Relaxed structures: TaNb2N3

In TaNb2N3, one N atom in 12 (next to 2 Nb and 4 Ta) was replaced by H or C. All runs used one cell of 24 atoms, in which the atoms and the lattice relaxed.

TaNb2N3 (P21/m), relaxed in r2SCAN (VASP):
{"group": "P2_1/m", "cell": {"a": 2.962, "b": 5.598, "c": 7.849, "beta": 100.87}, "sites": [["N", "2b", 0.5, 0, 0], ["N", "4f", 0.1658, 0.001, 0.3317], ["Nb", "2e", 0.2778, 0.75, 0.5554], ["Nb", "2e", 0.3885, 0.25, 0.7771], ["Ta", "2e", 0.0561, 0.25, 0.1124]]}

TaNb2N3 (P21/m), relaxed in PBEsol (VASP):
{"group": "P2_1/m", "cell": {"a": 2.954, "b": 5.524, "c": 7.814, "beta": 100.89}, "sites": [["N", "2b", 0.5, 0, 0], ["N", "4f", 0.166, 0.0007, 0.3321], ["Nb", "2e", 0.2777, 0.75, 0.5554], ["Nb", "2e", 0.3884, 0.25, 0.7768], ["Ta", "2e", 0.056, 0.25, 0.112]]}

H substituting for N (next to 2 Nb and 4 Ta) in TaNb2N3 (P21/m), 1 in 12, relaxed in r2SCAN (VASP):
{"group": "P-1", "cell": {"a": 5.951, "b": 6.279, "c": 7.896, "alpha": 85.07, "beta": 79.19, "gamma": 61.72}, "sites": [["H", "1a", 0, 0, 0], ["N", "1d", 0.5, 0, 0], ["N", "2i", 0.08, 0.5001, 0.6669], ["N", "2i", 0.1698, 0.9993, 0.3341], ["N", "2i", 0.245, 0.5085, 0.0027], ["N", "2i", 0.336, 0.0008, 0.6645], ["N", "2i", 0.4125, 0.5014, 0.3335], ["Nb", "2i", 0.0133, 0.7504, 0.4445], ["Nb", "2i", 0.1776, 0.7572, 0.7762], ["Nb", "2i", 0.3187, 0.2515, 0.2214], ["Nb", "2i", 0.4851, 0.2516, 0.5546], ["Ta", "2i", 0.1593, 0.2439, 0.8835], ["Ta", "2i", 0.3453, 0.7564, 0.116]]}

H substituting for N (next to 2 Nb and 4 Ta) in TaNb2N3 (P21/m), 1 in 12, relaxed in PBEsol (VASP):
{"group": "P-1", "cell": {"a": 5.938, "b": 6.203, "c": 7.867, "alpha": 84.94, "beta": 79.19, "gamma": 61.42}, "sites": [["H", "1a", 0, 0, 0], ["N", "1d", 0.5, 0, 0], ["N", "2i", 0.0801, 0.5002, 0.6657], ["N", "2i", 0.1693, 0, 0.334], ["N", "2i", 0.2443, 0.5099, 0.0026], ["N", "2i", 0.3364, 0.9999, 0.6644], ["N", "2i", 0.412, 0.5013, 0.3347], ["Nb", "2i", 0.0132, 0.7509, 0.4443], ["Nb", "2i", 0.1782, 0.7568, 0.7757], ["Nb", "2i", 0.3183, 0.2521, 0.2214], ["Nb", "2i", 0.4849, 0.2516, 0.5551], ["Ta", "2i", 0.1594, 0.244, 0.885], ["Ta", "2i", 0.3465, 0.7562, 0.1145]]}

C substituting for N (next to 2 Nb and 4 Ta) in TaNb2N3 (P21/m), 1 in 12, relaxed in r2SCAN (VASP):
{"group": "P-1", "cell": {"a": 5.95, "b": 6.317, "c": 7.875, "alpha": 84.89, "beta": 79.09, "gamma": 61.91}, "sites": [["C", "1d", 0.5, 0, 0], ["N", "1a", 0, 0, 0], ["N", "2i", 0.0818, 0.5009, 0.6672], ["N", "2i", 0.1655, 0.0007, 0.333], ["N", "2i", 0.2493, 0.501, 0.001], ["N", "2i", 0.3328, 0.9991, 0.6669], ["N", "2i", 0.4162, 0.4993, 0.3329], ["Nb", "2i", 0.0694, 0.7496, 0.2234], ["Nb", "2i", 0.2365, 0.7492, 0.5554], ["Nb", "2i", 0.2636, 0.2502, 0.4446], ["Nb", "2i", 0.4313, 0.2484, 0.7777], ["Ta", "2i", 0.0992, 0.2477, 0.112], ["Ta", "2i", 0.4029, 0.7523, 0.888]]}

C substituting for N (next to 2 Nb and 4 Ta) in TaNb2N3 (P21/m), 1 in 12, relaxed in PBEsol (VASP):
{"group": "P-1", "cell": {"a": 5.926, "b": 6.25, "c": 7.846, "alpha": 84.87, "beta": 79.13, "gamma": 61.7}, "sites": [["C", "1d", 0.5, 0, 0], ["N", "1a", 0, 0, 0], ["N", "2i", 0.082, 0.5006, 0.6668], ["N", "2i", 0.1657, 0.0005, 0.3333], ["N", "2i", 0.2492, 0.5011, 0.0011], ["N", "2i", 0.3329, 0.9993, 0.6667], ["N", "2i", 0.416, 0.4995, 0.3332], ["Nb", "2i", 0.0692, 0.7498, 0.2236], ["Nb", "2i", 0.2366, 0.7491, 0.5552], ["Nb", "2i", 0.2636, 0.2501, 0.4448], ["Nb", "2i", 0.4314, 0.2486, 0.7773], ["Ta", "2i", 0.0988, 0.248, 0.1119], ["Ta", "2i", 0.4027, 0.752, 0.8881]]}
